Computed properties of Al2Sc2Zr (I4/mmm)

This crystal was modelled from Mg2Sc2Zr (I4/mmm) by replacing Mg by Al.

Method
Structure relaxed by r2SCAN in our DFT code. Relaxed separately: the hybrid HSE06 (our DFT code).

Computing times, on virtual CPUs of a shared AMD EPYC server
Method | k-points | One run
r2SCAN (our DFT code) | 11×11×11 | 46 s on 1 CPU
r2SCAN+SOC (our DFT code) | 11×11×11 | 89 s on 1 CPU
TM (VASP) | 11×11×11 | not given
HSE06 (our DFT code) | 9×9×9 | 50 s on 6 CPUs
One run is the wall time to compute the 5-atom cell from scratch, at fixed geometry with those k-points, plus any analysis of its bands, orbitals and charges, which differs between methods.

The plasma energy is the unscreened one, from the bands' slopes on the Fermi surface, which was sampled on a fine grid of its own, and not on the k-mesh. It is not the plasmon's energy, which is shifted by transitions between bands. Among metals that have been measured, Drude fits to optical data mostly come within 10% of such values for simple and noble metals. They are up to about 40% lower for transition metals and their compounds, and lower still for strongly correlated ones. The mean over directions is a root mean square, and can be far from the value in any one direction: here the values in the basal plane and along c differ by a factor of up to 1.8. The product ρλ of resistivity and mean free path follows from the Fermi surface alone, which was sampled on a fine grid of its own, and not on the k-mesh. It assumes one mean free path λ for all electrons, and gives neither ρ nor λ by itself. The smaller it is, the less resistivity a thin film's or wire's surfaces add. As a guide to real films it is rough: among metals that have been measured, fits to resistivity against thickness match it for some, and are larger for most, at times tenfold. The mean over directions is a harmonic one, and can be far from the value in any one direction: here the values in the basal plane and along c differ by a factor of up to 2.6. HSE06 tends to make a metal's bands too wide and its moments too large, so a GGA is often nearer to measurement.

Structure
data_Al2Sc2Zr
_symmetry_space_group_name_H-M 'I4/mmm'
_symmetry_Int_Tables_number 139
_cell_length_a 3.195
_cell_length_b 3.195
_cell_length_c 20.121
_cell_angle_alpha 90
_cell_angle_beta 90
_cell_angle_gamma 90
loop_
_atom_site_label
_atom_site_fract_x
_atom_site_fract_y
_atom_site_fract_z
Al1 0 0 0.2121
Sc1 0 0 0.3853
Zr1 0 0 0

Stability
At 0 K, PBEsol in the program VASP finds no imaginary vibration at the zone centre.

Properties
Method | Formation energy (eV/atom) | Volume per atom (Å³) | Drude plasma energy (mean over directions), in eV | Resistivity times mean free path, ρλ (mean over directions), in 10⁻¹⁶ Ω m²
r2SCAN | −0.182 | 20.54 | 4.81 | 10.2
HSE06 | −0.174 | 20.73 | n/a | n/a

It has no band gap in r2SCAN, and the states at the Fermi level are mainly Sc d and Zr d. It has none in HSE06 either. The machine-learned potential SevenNet-l3i5 has no result, as it relaxes the crystal to another structure.